Relaxed structures: Ag2HgSnS3Te

In Ag2HgSnS3Te, every Ag atom was replaced by Na or Au. Each began in the structure of Ag2HgSnS3Te, and the atoms and the lattice relaxed within its symmetry.

Ag2HgSnS3Te (Cm), relaxed in r2SCAN (our DFT code):
{"group": "Cm", "cell": {"a": 8.496, "b": 8.221, "c": 7.389, "beta": 124.29}, "sites": [["Ag", "4b", 0.4921, 0.2897, 0.9991], ["Hg", "2a", 0.0218, 0.5, 0.5276], ["S", "2a", 0.1497, 0, 0.3036], ["S", "4b", 0.1351, 0.2375, 0.7746], ["Sn", "2a", 0.0314, 0, 0.5347], ["Te", "2a", 0.1402, 0.5, 0.247]]}

Ag2HgSnS3Te (Cm), relaxed in r2SCAN50 (our DFT code):
{"group": "Cm", "cell": {"a": 8.404, "b": 8.144, "c": 7.421, "beta": 123.87}, "sites": [["Ag", "4b", 0.4983, 0.2831, 0.0013], ["Hg", "2a", 0.014, 0.5, 0.5278], ["S", "2a", 0.1475, 0, 0.3068], ["S", "4b", 0.1329, 0.2364, 0.7645], ["Sn", "2a", 0.0299, 0, 0.5337], ["Te", "2a", 0.1437, 0.5, 0.2604]]}

Ag2HgSnS3Te (Cm), relaxed in rev-vdW-DF2 (CP2K):
{"group": "Cm", "cell": {"a": 8.6, "b": 8.298, "c": 7.407, "beta": 124.45}, "sites": [["Ag", "4b", 0.4874, 0.2929, 0.9966], ["Hg", "2a", 0.0273, 0.5, 0.5327], ["S", "2a", 0.1532, 0, 0.3004], ["S", "4b", 0.1361, 0.2382, 0.7809], ["Sn", "2a", 0.0322, 0, 0.5325], ["Te", "2a", 0.1379, 0.5, 0.2397]]}

Na2HgSnS3Te (Cm), relaxed in PBEsol (our DFT code):
{"group": "Cm", "cell": {"a": 8.138, "b": 8.069, "c": 7.056, "beta": 111.22}, "sites": [["Hg", "2a", 0.0298, 0.5, 0.52], ["Na", "4b", 0.4437, 0.275, 0.0334], ["S", "2a", 0.2004, 0, 0.2941], ["S", "4b", 0.1065, 0.2413, 0.7486], ["Sn", "2a", 0.0524, 0, 0.5331], ["Te", "2a", 0.2148, 0.5, 0.249]]}

Na2HgSnS3Te (Cm), relaxed in r2SCAN50 (VASP):
{"group": "Cm", "cell": {"a": 8.21, "b": 8.094, "c": 7.263, "beta": 114.65}, "sites": [["Hg", "2a", 0.0279, 0.5, 0.5204], ["Na", "4b", 0.4576, 0.2799, 0.0201], ["S", "2a", 0.1868, 0, 0.3094], ["S", "4b", 0.1096, 0.2373, 0.7459], ["Sn", "2a", 0.0479, 0, 0.5356], ["Te", "2a", 0.2004, 0.5, 0.2629]]}

Au2HgSnS3Te (Cm), relaxed in rev-vdW-DF2 (CP2K):
{"group": "Cm", "cell": {"a": 8.715, "b": 8.186, "c": 7.435, "beta": 125.63}, "sites": [["Au", "4b", 0.4434, 0.3131, 0.0298], ["Hg", "2a", 0.092, 0.5, 0.5355], ["S", "2a", 0.1813, 0, 0.2987], ["S", "4b", 0.1214, 0.2452, 0.7693], ["Sn", "2a", 0.0484, 0, 0.5244], ["Te", "2a", 0.1464, 0.5, 0.2036]]}

Na2HgSnS3Te (Cm), held on the lattice of Ag2HgSnS3Te, relaxed in r2SCAN (our DFT code):
{"group": "Cm", "cell": {"a": 8.496, "b": 8.22, "c": 7.389, "beta": 124.29}, "sites": [["Hg", "2a", 0.0308, 0.5, 0.5283], ["Na", "4b", 0.4849, 0.2937, 0.9995], ["S", "2a", 0.1663, 0, 0.3233], ["S", "4b", 0.1218, 0.2363, 0.7613], ["Sn", "2a", 0.0363, 0, 0.5346], ["Te", "2a", 0.1508, 0.5, 0.2526]]}

Na2HgSnS3Te (Cm), held on the lattice of Ag2HgSnS3Te, relaxed in PBEsol (our DFT code):
{"group": "Cm", "cell": {"a": 8.433, "b": 8.17, "c": 7.272, "beta": 124.58}, "sites": [["Hg", "2a", 0.041, 0.5, 0.5291], ["Na", "4b", 0.4782, 0.2972, 0.0011], ["S", "2a", 0.1765, 0, 0.3271], ["S", "4b", 0.1154, 0.2391, 0.7616], ["Sn", "2a", 0.041, 0, 0.5357], ["Te", "2a", 0.152, 0.5, 0.2431]]}
